Relaxed structures: YNiBi

In YNiBi, one Bi atom in 8 was replaced by Se or Pb. All runs used one cell of 24 atoms, in which the atoms and the lattice relaxed.

Se substituting for Bi in YNiBi (F-43m), 1 in 8, relaxed in PBEsol (VASP):
{"group": "F-43m", "cell": {"a": 12.715}, "sites": [["Bi", "4b", 0, 0, 0.5], ["Bi", "24g", 0.0013, 0.25, 0.75], ["Ni", "16e", 0.1245, 0.1245, 0.1245], ["Ni", "16e", 0.1245, 0.1245, 0.6245], ["Se", "4a", 0, 0, 0], ["Y", "4c", 0.25, 0.25, 0.25], ["Y", "4d", 0.25, 0.25, 0.75], ["Y", "24f", 0, 0, 0.2469]]}

Pb substituting for Bi in YNiBi (F-43m), 1 in 8, relaxed in PBEsol (VASP):
{"group": "F-43m", "cell": {"a": 12.791}, "sites": [["Bi", "4b", 0, 0, 0.5], ["Bi", "24g", 0.0002, 0.25, 0.25], ["Ni", "16e", 0.1254, 0.1254, 0.1254], ["Ni", "16e", 0.1254, 0.1254, 0.6254], ["Pb", "4a", 0, 0, 0], ["Y", "4c", 0.25, 0.25, 0.25], ["Y", "4d", 0.25, 0.25, 0.75], ["Y", "24f", 0, 0, 0.2483]]}
